Relaxed structures: Sc2Ni3

In Sc2Ni3, every Sc atom was replaced by Y or Zr. Each began in the structure of Sc2Ni3, and the atoms and the lattice relaxed within its symmetry.

Sc2Ni3 (Cmce), relaxed in PBEsol (our DFT code):
{"group": "Cmce", "cell": {"a": 4.882, "b": 8.34, "c": 7.198}, "sites": [["Ni", "4a", 0, 0, 0], ["Ni", "8e", 0.25, 0.1012, 0.25], ["Sc", "8f", 0, 0.1583, 0.5959]]}

Sc2Ni3 (Cmce), relaxed in OFR2 (VASP):
{"group": "Cmce", "cell": {"a": 4.909, "b": 8.391, "c": 7.174}, "sites": [["Ni", "4a", 0, 0, 0], ["Ni", "8e", 0.25, 0.1006, 0.25], ["Sc", "8f", 0, 0.159, 0.5957]]}

Sc2Ni3 (Cmce), relaxed in r2SCAN+rVV10 (our DFT code):
{"group": "Cmce", "cell": {"a": 4.914, "b": 8.36, "c": 7.201}, "sites": [["Ni", "4a", 0, 0, 0], ["Ni", "8e", 0.25, 0.1, 0.25], ["Sc", "8f", 0, 0.1593, 0.5959]]}

Sc2Ni3 (Cmce), relaxed in HSE06 (our DFT code):
{"group": "Cmce", "cell": {"a": 4.989, "b": 8.219, "c": 7.307}, "sites": [["Ni", "4a", 0, 0, 0], ["Ni", "8e", 0.25, 0.1003, 0.25], ["Sc", "8f", 0, 0.1608, 0.5964]]}

Sc2Ni3 (Cmce), relaxed in LDA (CP2K):
{"group": "Cmce", "cell": {"a": 4.81, "b": 8.194, "c": 7.131}, "sites": [["Ni", "4a", 0, 0, 0], ["Ni", "8e", 0.25, 0.1017, 0.25], ["Sc", "8f", 0, 0.1582, 0.5963]]}

Y2Ni3 (Cmce), relaxed in PBEsol (our DFT code):
{"group": "Cmce", "cell": {"a": 5.02, "b": 9.026, "c": 7.437}, "sites": [["Ni", "4a", 0, 0, 0], ["Ni", "8e", 0.25, 0.0942, 0.75], ["Y", "8f", 0, 0.1586, 0.4034]]}

Y2Ni3 (Cmce), relaxed in OFR2 (VASP):
{"group": "Cmce", "cell": {"a": 5.057, "b": 9.03, "c": 7.433}, "sites": [["Ni", "4a", 0, 0, 0], ["Ni", "8e", 0.25, 0.0938, 0.75], ["Y", "8f", 0, 0.1593, 0.4034]]}

Y2Ni3 (Cmce), relaxed in r2SCAN+rVV10 (our DFT code):
{"group": "Cmce", "cell": {"a": 5.056, "b": 9.041, "c": 7.48}, "sites": [["Ni", "4a", 0, 0, 0], ["Ni", "8e", 0.25, 0.093, 0.75], ["Y", "8f", 0, 0.1595, 0.4033]]}

Y2Ni3 (Cmce), relaxed in HSE06 (our DFT code):
{"group": "Cmce", "cell": {"a": 5.161, "b": 8.814, "c": 7.624}, "sites": [["Ni", "4a", 0, 0, 0], ["Ni", "8e", 0.25, 0.093, 0.25], ["Y", "8f", 0, 0.1611, 0.598]]}

Zr2Ni3 (Cmce), relaxed in PBEsol (our DFT code):
{"group": "Cmce", "cell": {"a": 4.894, "b": 8.491, "c": 7.16}, "sites": [["Ni", "4a", 0, 0, 0], ["Ni", "8e", 0.25, 0.1008, 0.75], ["Zr", "8f", 0, 0.1594, 0.4015]]}

Zr2Ni3 (Cmce), relaxed in OFR2 (VASP):
{"group": "Cmce", "cell": {"a": 4.917, "b": 8.514, "c": 7.152}, "sites": [["Ni", "4a", 0, 0, 0], ["Ni", "8e", 0.25, 0.1006, 0.25], ["Zr", "8f", 0, 0.1599, 0.5986]]}

Zr2Ni3 (Cmce), relaxed in r2SCAN+rVV10 (our DFT code):
{"group": "Cmce", "cell": {"a": 4.927, "b": 8.525, "c": 7.161}, "sites": [["Ni", "4a", 0, 0, 0], ["Ni", "8e", 0.25, 0.1003, 0.25], ["Zr", "8f", 0, 0.16, 0.5985]]}

Zr2Ni3 (Cmce), relaxed in HSE06 (our DFT code):
{"group": "Cmce", "cell": {"a": 4.936, "b": 8.349, "c": 7.343}, "sites": [["Ni", "4a", 0, 0, 0], ["Ni", "8e", 0.25, 0.1008, 0.25], ["Zr", "8f", 0, 0.1601, 0.5999]]}

Zr2Ni3 (Cmce), relaxed in LDA (CP2K):
{"group": "Cmce", "cell": {"a": 4.834, "b": 8.406, "c": 7.092}, "sites": [["Ni", "4a", 0, 0, 0], ["Ni", "8e", 0.25, 0.1006, 0.75], ["Zr", "8f", 0, 0.1594, 0.4012]]}

Y2Ni3 (Cmce), held on the lattice of Sc2Ni3, relaxed in r2SCAN (our DFT code):
{"group": "Cmce", "cell": {"a": 4.931, "b": 8.386, "c": 7.224}, "sites": [["Ni", "4a", 0, 0, 0], ["Ni", "8e", 0.25, 0.0948, 0.25], ["Y", "8f", 0, 0.1602, 0.5961]]}

Y2Ni3 (Cmce), held on the lattice of Sc2Ni3, relaxed in PBEsol (our DFT code):
{"group": "Cmce", "cell": {"a": 4.882, "b": 8.34, "c": 7.198}, "sites": [["Ni", "4a", 0, 0, 0], ["Ni", "8e", 0.25, 0.0959, 0.25], ["Y", "8f", 0, 0.1594, 0.5958]]}

Y2Ni3 (Cmce), held on the lattice of Sc2Ni3, relaxed in OFR2 (VASP):
{"group": "Cmce", "cell": {"a": 4.909, "b": 8.39, "c": 7.174}, "sites": [["Ni", "4a", 0, 0, 0], ["Ni", "8e", 0.25, 0.0954, 0.25], ["Y", "8f", 0, 0.1599, 0.5961]]}

Y2Ni3 (Cmce), held on the lattice of Sc2Ni3, relaxed in r2SCAN+rVV10 (our DFT code):
{"group": "Cmce", "cell": {"a": 4.914, "b": 8.36, "c": 7.201}, "sites": [["Ni", "4a", 0, 0, 0], ["Ni", "8e", 0.25, 0.0951, 0.25], ["Y", "8f", 0, 0.1601, 0.5961]]}

Y2Ni3 (Cmce), held on the lattice of Sc2Ni3, relaxed in HSE06 (our DFT code):
{"group": "Cmce", "cell": {"a": 4.989, "b": 8.221, "c": 7.306}, "sites": [["Ni", "4a", 0, 0, 0], ["Ni", "8e", 0.25, 0.0949, 0.25], ["Y", "8f", 0, 0.161, 0.5964]]}
